Crystal record: Y3ScAu4 (P4/mmm)

Y3ScAu4 was built from Y3ScIr4 (P4/mmm) by replacing Ir by Au.

r2SCAN: meta-GGA DFT, gave the structure
HSE06: hybrid DFT, relaxed for itself
PBEsol: plane-wave DFT, relaxed for itself
PET-OMat-S: machine-learned potential, relaxed for itself

Computing times, on virtual CPUs of a shared AMD EPYC server
Method | k-points | One run
r2SCAN | 12×12×3 | 87 s on 1 CPU
PBEsol | 12×12×3 | 56 s on 1 CPU
r2SCAN+SOC | 12×12×3 | 1.7 min on 2 CPUs
HSE06 | 10×10×3 | 58 s on 8 CPUs
PET-OMat-S | n/a | under 1 s on 1 CPU
One run is the wall time to compute the 8-atom cell from scratch, at fixed geometry with those k-points, plus any analysis of its bands, orbitals and charges, which differs between methods.

HSE06 tends to make a metal's bands too wide and its moments too large, so a GGA is often nearer to measurement. The density of states is a broadened average over interpolated bands, and can be 20% or more from the value at the Fermi level itself.

data_Y3ScAu4
_symmetry_space_group_name_H-M 'P4/mmm'
_symmetry_Int_Tables_number 123
_cell_length_a 3.532
_cell_length_b 3.532
_cell_length_c 14.168
_cell_angle_alpha 90
_cell_angle_beta 90
_cell_angle_gamma 90
loop_
_atom_site_label
_atom_site_fract_x
_atom_site_fract_y
_atom_site_fract_z
Sc1 0 0 0.5
Y1 0 0 0
Y2 0 0 0.2567
Au1 0.5 0.5 0.1278
Au2 0.5 0.5 0.3898

Formation energy (eV/atom): r2SCAN gives −0.915, HSE06 gives −0.879, PBEsol gives −0.853, PET-OMat-S gives −0.859
Volume per atom (Å³): r2SCAN gives 22.09, HSE06 gives 22.30, PBEsol gives 21.47, PET-OMat-S gives 22.44
Bulk modulus (GPa): PBEsol gives 101, PET-OMat-S gives 86
Density of states at E_F (states/eV per atom): r2SCAN gives 0.56, HSE06 gives 0.50, PBEsol gives 0.66
Shear modulus (GPa): PBEsol gives 38, PET-OMat-S gives 25
Debye temperature from elasticity (K): PBEsol gives 227, PET-OMat-S gives 186

It has no band gap in r2SCAN. It has none in HSE06 either.

At 0 K, PBEsol finds an imaginary vibration in a supercell of 256 atoms, which may only come from too few k-points.